Crystal record: ZnTi5 (P-6m2)

This crystal was modelled from MgTi5 (P-6m2) by replacing Mg by Zn.

How was it computed?
Structure relaxed by r2SCAN in our DFT code. Relaxed separately: PBEsol (our DFT code).

Computing times, on virtual CPUs of a shared AMD EPYC server
Method | k-points | One run
r2SCAN (our DFT code) | 13×13×3 | 36 s on 1 CPU
PBEsol (our DFT code) | 13×13×3 | 17 s on 1 CPU
r2SCAN+SOC (our DFT code) | 13×13×3 | 63 s on 1 CPU
r2SCAN-L (VASP) | 13×13×3 | not given
HSE06 (our DFT code) | 11×11×3 | 46 s on 4 CPUs
HSEsol (our DFT code) | 11×11×3 | 46 s on 4 CPUs
One run is the wall time to compute the 6-atom cell from scratch, at fixed geometry with those k-points, plus any analysis of its bands, orbitals and charges, which differs between methods.

The plasma energy is the unscreened one, from the bands' slopes on the Fermi surface, which was sampled on a fine grid of its own, and not on the k-mesh. It is not the plasmon's energy, which is shifted by transitions between bands. Among metals that have been measured, Drude fits to optical data mostly come within 10% of such values for simple and noble metals. They are up to about 40% lower for transition metals and their compounds, and lower still for strongly correlated ones. The mean over directions is a root mean square, and can be far from the value in any one direction: here the values in the basal plane and along c differ by a factor of up to 2.1. The resistivity is only the part that phonons cause in a perfect, ordered crystal, by the Boltzmann equation with harmonic phonons and no thermal expansion. In tests, half of 74 compounds measured 1.1 to 2 times r2SCAN's value, or 1.2 to 2.1 times PBEsol's, in part from their defects. A quarter measured more, carbides often several times as much, and a few about a third less than was computed. With a mean free path under about 3 nm a real metal's resistivity begins to saturate. That is left out, and may be why PBEsol puts titanium's and vanadium's about 25% high. Vanadium's is 60% high in r2SCAN, which makes its coupling too strong. The mean over directions is the inverse of the mean conductivity, and is near a polycrystal's value.

Where are the atoms?
data_ZnTi5
_symmetry_space_group_name_H-M 'P-6m2'
_symmetry_Int_Tables_number 187
_cell_length_a 2.911
_cell_length_b 2.911
_cell_length_c 13.85
_cell_angle_alpha 90
_cell_angle_beta 90
_cell_angle_gamma 120
loop_
_atom_site_label
_atom_site_fract_x
_atom_site_fract_y
_atom_site_fract_z
Zn1 0.6667 0.3333 0
Ti1 0 0 0.5
Ti2 0.6667 0.3333 0.3289
Ti3 0 0 0.1666

What does the calculation predict?
Formation energy (eV/atom): r2SCAN gives 0.002, PBEsol gives −0.003
Volume per atom (Å³): r2SCAN gives 16.94, PBEsol gives 16.39
Resistivity from phonons at 300 K (mean over directions), in μΩ cm: r2SCAN gives 62.5, PBEsol gives 64.1
Drude plasma energy (mean over directions), in eV: r2SCAN gives 3.36, PBEsol gives 3.35

It has no band gap in r2SCAN, and the states at the Fermi level are mainly Ti d. It has none in HSE06 or HSEsol either.

What is known of its stability?
At 0 K, r2SCAN finds no imaginary vibration in a supercell of 300 atoms.